Relaxed structures: Ag8Ge

Films of Ag8Ge with (100) faces were cut to different thicknesses. Each has the bulk's composition, and bare surfaces. The in-plane lattice was held at the bulk's, and all atoms relaxed.

The (100) surface of Ag8Ge (I4/mmm), 4.3 Å film, relaxed in r2SCAN:
9
Lattice="4.1007 0 0 0 8.7136 0 0 0 15.8742" pbc="T T F"
Ag 0 0 6.547
Ag 0 2.912 6.558
Ag 0 5.802 6.558
Ag 2.05 1.444 7.937
Ge 2.05 4.357 7.937
Ag 2.05 7.27 7.937
Ag 0 0 9.327
Ag 0 2.912 9.316
Ag 0 5.802 9.316

The (100) surface of Ag8Ge (I4/mmm), 4.3 Å film, relaxed in PBEsol:
9
Lattice="4.0531 0 0 0 8.6099 0 0 0 15.8742" pbc="T T F"
Ag 0 0 6.562
Ag 0 2.878 6.569
Ag 0 5.732 6.569
Ag 2.027 1.432 7.937
Ge 2.027 4.305 7.937
Ag 2.027 7.178 7.937
Ag 0 0 9.312
Ag 0 2.878 9.305
Ag 0 5.732 9.305

The (100) surface of Ag8Ge (I4/mmm), 8.6 Å film, relaxed in r2SCAN:
18
Lattice="4.1007 0 0 0 8.7136 0 0 0 20.1791" pbc="T T F"
Ag 0 0 6.587
Ag 0 2.91 6.552
Ag 0 5.804 6.552
Ge 2.05 4.357 7.628
Ag 2.05 1.458 7.876
Ag 2.05 7.256 7.876
Ag 0 0 9.437
Ag 0 2.912 9.402
Ag 0 5.802 9.402
Ag 2.05 4.357 10.742
Ag 2.05 1.445 10.777
Ag 2.05 7.268 10.777
Ag 0 2.899 12.303
Ag 0 5.815 12.303
Ge 0 0 12.552
Ag 2.05 1.447 13.628
Ag 2.05 4.357 13.593
Ag 2.05 7.267 13.628

The (100) surface of Ag8Ge (I4/mmm), 8.6 Å film, relaxed in PBEsol:
18
Lattice="4.0531 0 0 0 8.6099 0 0 0 20.1791" pbc="T T F"
Ag 0 0 6.622
Ag 0 2.878 6.594
Ag 0 5.732 6.594
Ge 2.027 4.305 7.718
Ag 2.027 1.44 7.902
Ag 2.027 7.17 7.902
Ag 0 0 9.444
Ag 0 2.874 9.407
Ag 0 5.736 9.407
Ag 2.027 4.305 10.735
Ag 2.027 1.431 10.772
Ag 2.027 7.179 10.772
Ag 0 2.865 12.277
Ag 0 5.745 12.277
Ge 0 0 12.462
Ag 2.027 1.427 13.585
Ag 2.027 4.305 13.557
Ag 2.027 7.183 13.585

The (100) surface of Ag8Ge (I4/mmm), 12.9 Å film, relaxed in r2SCAN:
27
Lattice="4.1007 0 0 0 8.7136 0 0 0 24.4841" pbc="T T F"
Ag 0 2.916 6.529
Ag 0 5.797 6.529
Ag 0 0 6.55
Ge 2.05 4.357 7.603
Ag 2.05 1.461 7.847
Ag 2.05 7.252 7.847
Ag 0 0 9.361
Ag 0 2.919 9.372
Ag 0 5.795 9.372
Ag 2.05 1.447 10.789
Ag 2.05 4.357 10.764
Ag 2.05 7.266 10.789
Ge 0 0 12.242
Ag 0 2.909 12.242
Ag 0 5.805 12.242
Ag 2.05 1.447 13.695
Ag 2.05 4.357 13.72
Ag 2.05 7.266 13.695
Ag 0 0 15.123
Ag 0 2.919 15.112
Ag 0 5.795 15.112
Ag 2.05 1.461 16.637
Ag 2.05 7.252 16.637
Ge 2.05 4.357 16.881
Ag 0 0 17.934
Ag 0 2.916 17.955
Ag 0 5.797 17.955

The (100) surface of Ag8Ge (I4/mmm), 12.9 Å film, relaxed in PBEsol:
27
Lattice="4.0531 0 0 0 8.6099 0 0 0 24.4841" pbc="T T F"
Ag 0 0 6.615
Ag 0 2.884 6.595
Ag 0 5.726 6.595
Ge 2.027 4.305 7.714
Ag 2.027 1.443 7.905
Ag 2.027 7.167 7.905
Ag 0 0 9.397
Ag 0 2.884 9.403
Ag 0 5.726 9.403
Ag 2.027 1.431 10.81
Ag 2.027 4.305 10.782
Ag 2.027 7.179 10.81
Ge 0 0 12.242
Ag 0 2.873 12.242
Ag 0 5.737 12.242
Ag 2.027 1.431 13.675
Ag 2.027 4.305 13.702
Ag 2.027 7.179 13.675
Ag 0 0 15.087
Ag 0 2.884 15.081
Ag 0 5.726 15.081
Ag 2.027 1.443 16.58
Ag 2.027 7.167 16.58
Ge 2.027 4.305 16.77
Ag 0 0 17.869
Ag 0 2.884 17.889
Ag 0 5.726 17.889

The (100) surface of Ag8Ge (I4/mmm), 17.2 Å film, relaxed in r2SCAN:
36
Lattice="4.1007 0 0 0 8.7136 0 0 0 28.789" pbc="T T F"
Ag 0 0 6.524
Ag 0 2.915 6.515
Ag 0 5.799 6.515
Ge 2.05 4.357 7.604
Ag 2.05 1.459 7.827
Ag 2.05 7.255 7.827
Ag 0 0 9.339
Ag 0 2.912 9.348
Ag 0 5.802 9.348
Ag 2.05 4.357 10.715
Ag 2.05 1.444 10.763
Ag 2.05 7.27 10.763
Ge 0 0 12.249
Ag 0 2.908 12.214
Ag 0 5.806 12.214
Ag 2.05 4.357 13.641
Ag 2.05 1.446 13.661
Ag 2.05 7.267 13.661
Ag 0 0 15.148
Ag 0 2.91 15.128
Ag 0 5.803 15.128
Ge 2.05 4.357 16.54
Ag 2.05 1.449 16.575
Ag 2.05 7.265 16.575
Ag 0 2.913 18.026
Ag 0 5.8 18.026
Ag 0 0 18.074
Ag 2.05 1.445 19.441
Ag 2.05 7.269 19.441
Ag 2.05 4.357 19.451
Ag 0 2.898 20.962
Ag 0 5.815 20.962
Ge 0 0 21.185
Ag 2.05 1.442 22.274
Ag 2.05 4.357 22.265
Ag 2.05 7.272 22.274

The (100) surface of Ag8Ge (I4/mmm), 17.2 Å film, relaxed in PBEsol:
36
Lattice="4.0531 0 0 0 8.6099 0 0 0 28.789" pbc="T T F"
Ag 0 0 6.612
Ag 0 2.882 6.605
Ag 0 5.728 6.605
Ge 2.027 4.305 7.724
Ag 2.027 1.443 7.908
Ag 2.027 7.167 7.908
Ag 0 0 9.396
Ag 0 2.877 9.406
Ag 0 5.733 9.406
Ag 2.027 1.428 10.805
Ag 2.027 4.305 10.758
Ag 2.027 7.182 10.805
Ag 0 2.87 12.243
Ag 0 5.739 12.243
Ge 0 0 12.264
Ag 2.027 1.428 13.669
Ag 2.027 4.305 13.654
Ag 2.027 7.182 13.669
Ag 0 0 15.135
Ag 0 2.877 15.12
Ag 0 5.733 15.12
Ag 2.027 1.435 16.546
Ge 2.027 4.305 16.526
Ag 2.027 7.175 16.546
Ag 0 0 18.031
Ag 0 2.877 17.984
Ag 0 5.733 17.984
Ag 2.027 1.428 19.383
Ag 2.027 4.305 19.393
Ag 2.027 7.182 19.383
Ag 0 2.862 20.881
Ag 0 5.748 20.881
Ge 0 0 21.065
Ag 2.027 1.423 22.184
Ag 2.027 4.305 22.177
Ag 2.027 7.186 22.184
